Relaxed structures: GaAs

In GaAs, one Ga atom in 16 was replaced by Mg or Mo. All runs used one cell of 32 atoms, in which the atoms and the lattice relaxed.

Mg substituting for Ga in GaAs (Pa-3), 1 in 16, relaxed in r2SCAN (VASP):
{"group": "R3", "cell": {"a": 9.9, "c": 23.962}, "sites": [["As", "3a", 0, 0, 0.1793], ["As", "3a", 0, 0, 0.3206], ["As", "3a", 0, 0, 0.6808], ["As", "3a", 0, 0, 0.8173], ["As", "9b", 0.0206, 0.2597, 0.4408], ["As", "9b", 0.0217, 0.2699, 0.9399], ["As", "9b", 0.0901, 0.683, 0.2263], ["As", "9b", 0.0973, 0.6939, 0.7257], ["Ga", "3a", 0, 0, 0.0783], ["Ga", "3a", 0, 0, 0.4219], ["Ga", "3a", 0, 0, 0.5787], ["Ga", "9b", 0.0377, 0.2692, 0.6923], ["Ga", "9b", 0.0504, 0.2722, 0.1941], ["Ga", "9b", 0.1073, 0.713, 0.9735], ["Ga", "9b", 0.1093, 0.7116, 0.4732], ["Mg", "3a", 0, 0, 0.9253]]}

Mg substituting for Ga in GaAs (Pa-3), 1 in 16, relaxed in PBEsol (GPAW):
{"group": "R3", "cell": {"a": 9.898, "c": 23.94}, "sites": [["As", "3a", 0, 0, 0.181], ["As", "3a", 0, 0, 0.3185], ["As", "3a", 0, 0, 0.6834], ["As", "3a", 0, 0, 0.8156], ["As", "9b", 0.0154, 0.2569, 0.4403], ["As", "9b", 0.0168, 0.2672, 0.9391], ["As", "9b", 0.0874, 0.6769, 0.2272], ["As", "9b", 0.0954, 0.69, 0.7261], ["Ga", "3a", 0, 0, 0.0788], ["Ga", "3a", 0, 0, 0.4211], ["Ga", "3a", 0, 0, 0.5799], ["Ga", "9b", 0.0388, 0.27, 0.6926], ["Ga", "9b", 0.0539, 0.2736, 0.1943], ["Ga", "9b", 0.1083, 0.715, 0.9733], ["Ga", "9b", 0.11, 0.7139, 0.4729], ["Mg", "3a", 0, 0, 0.9249]]}

Mo substituting for Ga in GaAs (Pa-3), 1 in 16, spin-polarized, relaxed in r2SCAN (VASP):
{"group": "R3", "cell": {"a": 9.904, "c": 23.857}, "sites": [["As", "3a", 0, 0, 0.1747], ["As", "3a", 0, 0, 0.3188], ["As", "3a", 0, 0, 0.6808], ["As", "3a", 0, 0, 0.8334], ["As", "9b", 0.0245, 0.2675, 0.9385], ["As", "9b", 0.0252, 0.2618, 0.4397], ["As", "9b", 0.096, 0.6958, 0.7256], ["As", "9b", 0.0967, 0.6901, 0.2259], ["Ga", "3a", 0, 0, 0.0729], ["Ga", "3a", 0, 0, 0.4203], ["Ga", "3a", 0, 0, 0.5791], ["Ga", "9b", 0.0372, 0.2682, 0.6915], ["Ga", "9b", 0.0465, 0.2699, 0.1908], ["Ga", "9b", 0.1024, 0.7076, 0.9733], ["Ga", "9b", 0.1093, 0.7098, 0.4752], ["Mo", "3a", 0, 0, 0.9387]]}

Mo substituting for Ga in GaAs (Pa-3), 1 in 16, spin-polarized, relaxed in PBEsol (GPAW) (doubtful):
{"group": "R3", "cell": {"a": 9.852, "c": 23.855}, "sites": [["As", "3a", 0, 0, 0.1738], ["As", "3a", 0, 0, 0.3163], ["As", "3a", 0, 0, 0.6846], ["As", "3a", 0, 0, 0.8429], ["As", "9b", 0.0168, 0.2569, 0.9366], ["As", "9b", 0.0248, 0.2611, 0.4385], ["As", "9b", 0.0935, 0.692, 0.7258], ["As", "9b", 0.0983, 0.6898, 0.2259], ["Ga", "3a", 0, 0, 0.0709], ["Ga", "3a", 0, 0, 0.4189], ["Ga", "3a", 0, 0, 0.5821], ["Ga", "9b", 0.0374, 0.2692, 0.6903], ["Ga", "9b", 0.0435, 0.2698, 0.1896], ["Ga", "9b", 0.1011, 0.7088, 0.9722], ["Ga", "9b", 0.1121, 0.7066, 0.4758], ["Mo", "3a", 0, 0, 0.9465]]}
